Relaxed structures: NaBH3

Films of NaBH3 were cut with (010), (100) or (110) faces. Each has the bulk's composition, and bare surfaces. Indices refer to the conventional cell of the ordered crystal (P-1). The in-plane lattice was held at the bulk's, and all atoms relaxed.

NaBH3 (P-1), relaxed in PBEsol:
{"group": "P-1", "cell": {"a": 4.413, "b": 4.797, "c": 5.465, "alpha": 85.86, "beta": 66.35, "gamma": 62.64}, "sites": [["B", "2i", 0.3636, 0.1086, 0.6625], ["H", "2i", 0.0256, 0.2798, 0.7119], ["H", "2i", 0.3641, 0.9299, 0.8395], ["H", "2i", 0.478, 0.2813, 0.7144], ["Na", "2i", 0.0105, 0.227, 0.2544]]}

NaBH3 (P-1), relaxed in r2SCAN+D3(BJ):
{"group": "P-1", "cell": {"a": 4.398, "b": 4.74, "c": 5.416, "alpha": 85.67, "beta": 66.15, "gamma": 62.38}, "sites": [["B", "2i", 0.3629, 0.1087, 0.6645], ["H", "2i", 0.0256, 0.2811, 0.7146], ["H", "2i", 0.3663, 0.9264, 0.8395], ["H", "2i", 0.4757, 0.282, 0.7163], ["Na", "2i", 0.0114, 0.2248, 0.2539]]}

The (010) surface of NaBH3 (P-1), 12.7 Å film, relaxed in r2SCAN:
30
Lattice="4.4393 0.0042 0 -2.1981 5.0232 0 0 0 23.8139" pbc="T T F"
H -0.123 1.022 6.494
H 2.347 1.045 6.504
Na 1.14 3.275 6.871
B 3.337 1.176 7.229
H -1.077 3.656 7.409
H 3.331 0.202 7.999
B -1.083 2.67 8.159
Na 1.114 0.552 8.619
H -0.089 2.815 8.881
H 2.37 2.837 8.888
H 2.107 0.444 10.712
H 0.121 0.458 10.719
Na -1.084 2.695 10.972
B 1.118 0.588 11.439
H 1.138 3.069 11.635
H -1.085 4.621 12.179
B 1.133 2.079 12.375
Na 1.137 4.996 12.842
H 0.144 2.224 13.102
H 2.13 2.21 13.095
H 0.142 4.876 14.933
H 2.122 4.858 14.926
Na 1.137 2.115 15.195
B 1.136 5.021 15.655
H 3.36 2.47 15.815
H 1.13 4.035 16.405
B 3.354 1.496 16.585
Na -1.086 4.416 16.943
H -0.095 1.623 17.31
H 2.374 1.646 17.32

The (010) surface of NaBH3 (P-1), 12.7 Å film, relaxed in PBEsol:
30
Lattice="4.4136 -0.0009 0 -2.1911 5.0062 0 0 0 23.8139" pbc="T T F"
H -0.106 1.018 6.461
H 2.325 1.028 6.466
Na 1.126 3.249 6.832
B 3.319 1.166 7.201
H -1.079 3.659 7.387
H 3.315 0.183 7.974
B -1.083 2.661 8.137
Na 1.11 0.552 8.614
H -0.082 2.814 8.865
H 2.334 2.824 8.869
H 0.109 0.448 10.709
H 2.114 0.44 10.706
Na -1.083 2.679 10.952
B 1.113 0.585 11.436
H 1.125 3.072 11.638
H -1.081 4.589 12.176
B 1.122 2.07 12.378
Na 1.127 4.982 12.862
H 0.122 2.215 13.108
H 2.126 2.207 13.105
H 0.126 4.847 14.948
H 2.124 4.836 14.945
Na 1.125 2.102 15.2
B 1.127 5 15.677
H -1.08 2.472 15.84
H 1.123 4.002 16.427
B 3.33 1.487 16.613
Na -1.082 4.412 16.982
H -0.09 1.626 17.348
H 2.341 1.637 17.353

The (010) surface of NaBH3 (P-1), 12.7 Å film, relaxed in r2SCAN+D3(BJ):
30
Lattice="4.3991 -0.0015 0 -2.1845 4.9535 0 0 0 23.8139" pbc="T T F"
H -0.114 0.994 6.525
H 2.316 1.008 6.535
Na 1.124 3.223 6.882
B 3.305 1.142 7.259
H -1.073 3.623 7.438
H 3.301 0.175 8.032
B -1.078 2.639 8.188
Na 1.104 0.549 8.66
H -0.085 2.787 8.909
H 2.334 2.799 8.914
H 0.112 0.424 10.73
H 2.098 0.413 10.725
Na -1.078 2.657 10.973
B 1.108 0.565 11.448
H 1.123 3.04 11.614
H -1.08 4.54 12.2
B 1.12 2.062 12.366
Na 1.121 4.923 12.841
H 0.13 2.214 13.089
H 2.115 2.203 13.084
H 0.128 4.793 14.905
H 2.108 4.779 14.9
Na 1.124 2.077 15.154
B 1.121 4.941 15.626
H -1.074 2.452 15.782
H 1.116 3.957 16.376
B 3.321 1.483 16.555
Na -1.081 4.357 16.932
H -0.088 1.619 17.279
H 2.342 1.632 17.289

The (100) surface of NaBH3 (P-1), 14.3 Å film, relaxed in r2SCAN:
40
Lattice="5.483 0.0068 0 -0.3403 4.7806 0 0 0 27.1066" pbc="T T F"
H 4.101 0.251 6.196
H 1.995 3.955 6.446
B 2.926 4.555 6.914
Na 0.105 4.538 7.733
H -0.025 2.121 8.077
H 3.061 4.599 8.118
Na 3.012 2.173 8.26
B 0.343 2.182 9.261
H 1.123 3.144 9.315
H 1.055 1.183 9.451
H 3.807 3.316 10.263
H 3.74 1.36 10.383
B 4.523 2.319 10.44
Na 1.808 2.309 11.477
H 4.894 2.372 11.622
H 1.302 4.681 11.782
Na 4.378 4.743 11.932
H 2.791 0.911 13.028
B 1.664 4.736 12.966
H 2.375 3.736 13.151
H -0.013 1.089 13.955
B 0.697 0.089 14.141
H 5.054 3.92 14.079
Na 3.467 0.088 15.175
H 1.06 0.144 15.325
H 2.951 2.46 15.484
Na 0.553 2.515 15.629
B 3.322 2.513 16.666
H 4.105 3.471 16.723
H 4.037 1.515 16.844
H 1.307 3.641 17.656
H 1.239 1.681 17.792
B 2.018 2.643 17.846
Na 4.833 2.658 18.847
H 4.784 0.233 18.988
H 2.387 2.704 19.03
Na 2.256 0.287 19.374
B 4.918 0.276 20.192
H 0.366 0.87 20.661
H 3.743 4.581 20.911

The (100) surface of NaBH3 (P-1), 14.3 Å film, relaxed in PBEsol:
40
Lattice="5.4647 -0.0007 0 -0.3458 4.7846 0 0 0 27.1066" pbc="T T F"
H 4.083 0.306 6.271
H 1.971 3.977 6.458
B 2.893 4.577 6.972
Na 0.088 4.547 7.787
H -0.016 2.127 8.088
H 2.989 4.611 8.192
Na 2.987 2.183 8.255
B 0.339 2.192 9.286
H 1.125 3.161 9.345
H 1.056 1.188 9.49
H 3.773 3.33 10.254
H 3.703 1.36 10.384
B 4.492 2.325 10.448
Na 1.796 2.321 11.503
H 4.846 2.383 11.645
H 1.312 4.69 11.774
Na 4.354 4.75 11.921
H 2.791 0.928 13.046
B 1.659 4.745 12.973
H 2.381 3.743 13.167
H -0.034 1.082 13.94
B 0.688 0.08 14.133
H 5.021 3.897 14.061
Na 3.458 0.074 15.186
H 1.035 0.135 15.332
H 2.965 2.442 15.461
Na 0.551 2.504 15.604
B 3.32 2.499 16.658
H 4.109 3.464 16.723
H 4.039 1.495 16.853
H 1.291 3.637 17.617
H 1.222 1.664 17.762
B 2.007 2.633 17.82
H 4.823 0.213 18.915
Na 4.824 2.641 18.852
H 2.363 2.698 19.018
Na 2.259 0.278 19.319
B 4.919 0.248 20.135
H 0.376 0.848 20.648
H 3.729 4.519 20.836

The (100) surface of NaBH3 (P-1), 14.3 Å film, relaxed in r2SCAN+D3(BJ):
40
Lattice="5.4137 -0.008 0 -0.3489 4.7261 0 0 0 27.1066" pbc="T T F"
H 4.066 0.248 6.222
H 1.947 3.903 6.454
B 2.877 4.495 6.93
Na 0.096 4.483 7.766
H -0.021 2.095 8.11
H 3.001 4.534 8.136
Na 2.964 2.138 8.294
B 0.34 2.156 9.296
H 1.118 3.117 9.355
H 1.047 1.157 9.491
H 3.735 3.278 10.278
H 3.667 1.325 10.403
B 4.447 2.282 10.464
Na 1.779 2.278 11.504
H 4.81 2.338 11.648
H 1.288 4.619 11.787
Na 4.307 4.678 11.937
H 2.773 0.905 13.039
B 1.641 4.676 12.972
H 2.349 3.678 13.167
H -0.031 1.084 13.94
B 0.678 0.086 14.134
H 4.959 3.849 14.067
Na 3.426 0.076 15.17
H 1.031 0.144 15.32
H 2.923 2.416 15.459
Na 0.54 2.485 15.603
B 3.285 2.472 16.642
H 4.066 3.43 16.704
H 3.998 1.477 16.829
H 1.272 3.605 17.615
H 1.2 1.646 17.752
B 1.979 2.606 17.811
Na 4.768 2.617 18.813
H 4.732 0.22 18.97
H 2.34 2.668 18.996
Na 2.222 0.28 19.341
B 4.855 0.259 20.176
H 0.372 0.86 20.653
H 3.666 4.506 20.885

The (110) surface of NaBH3 (P-1), 11.2 Å film, relaxed in r2SCAN:
30
Lattice="4.7964 -0.0126 0 -1.634 5.2339 0 0 0 22.3988" pbc="T T F"
H 2.809 4.95 6.27
H -0.163 4.261 6.462
H 2.651 2.029 6.625
Na 0.353 1.938 6.668
B -1.245 4.36 7.058
B 2.862 2.802 7.576
H -1.056 5.129 8.02
Na 1.247 5.136 8.129
H 1.799 2.872 8.21
H 3.617 2.168 8.332
H 2.103 0.594 10.185
H 2.319 5.164 10.309
Na 2.895 2.852 10.382
H 0.404 2.886 10.523
B 2.885 -0.007 10.936
B 0.605 3.67 11.463
H 3.086 0.776 11.876
Na 0.595 0.81 12.017
H -0.463 3.733 12.09
H 1.387 3.068 12.214
H -0.127 1.494 14.067
H 1.691 0.79 14.189
Na 0.609 3.76 14.27
H 2.912 3.768 14.379
B 0.628 0.86 14.822
B 3.101 4.537 15.341
Na 3.137 1.724 15.731
H 0.839 1.634 15.773
H 2.019 4.635 15.936
H -0.953 3.946 16.129

The (110) surface of NaBH3 (P-1), 11.2 Å film, relaxed in PBEsol:
30
Lattice="4.7991 -0.0002 0 -1.6214 5.2186 0 0 0 22.3988" pbc="T T F"
H 2.809 4.958 6.283
H -0.156 4.263 6.472
H 2.659 2.028 6.629
Na 0.361 1.936 6.686
B -1.243 4.351 7.078
B 2.87 2.806 7.588
H -1.057 5.119 8.053
Na 1.249 5.129 8.137
H 1.8 2.867 8.231
H 3.631 2.167 8.348
H 2.088 0.606 10.183
H 2.333 5.172 10.303
Na 2.913 2.858 10.388
H 0.426 2.874 10.511
B 2.88 0.002 10.939
B 0.622 3.662 11.46
H 3.076 0.79 11.888
Na 0.588 0.806 12.011
H -0.453 3.711 12.096
H 1.413 3.058 12.216
H -0.13 1.497 14.05
H 1.701 0.797 14.167
Na 0.631 3.754 14.262
H 2.937 3.764 14.345
B 0.632 0.858 14.811
B 3.123 4.531 15.321
Na 3.141 1.728 15.713
H 0.842 1.636 15.769
H 2.036 4.62 15.927
H -0.928 3.924 16.116

The (110) surface of NaBH3 (P-1), 11.2 Å film, relaxed in r2SCAN+D3(BJ):
30
Lattice="4.7416 -0.0092 0 -1.6117 5.1683 0 0 0 22.3988" pbc="T T F"
H 2.764 4.891 6.281
H -0.146 4.22 6.477
Na 0.361 1.915 6.67
H 2.637 1.977 6.66
B -1.228 4.311 7.071
B 2.841 2.759 7.604
H -1.046 5.087 8.028
H 1.778 2.823 8.237
Na 1.234 5.077 8.158
H 3.605 2.14 8.359
H 2.063 0.597 10.186
H 2.305 5.117 10.31
Na 2.871 2.816 10.385
H 0.411 2.832 10.524
B 2.849 0.004 10.936
B 0.604 3.616 11.462
H 3.042 0.788 11.875
Na 0.582 0.804 12.013
H -0.464 3.671 12.089
H 1.39 3.023 12.212
H -0.152 1.48 14.04
H 1.675 0.797 14.161
Na 0.607 3.711 14.24
H 2.887 3.701 14.371
B 0.612 0.861 14.795
B 3.069 4.477 15.327
H 0.816 1.643 15.739
Na 3.092 1.705 15.729
H 1.987 4.568 15.922
H -0.923 3.897 16.118
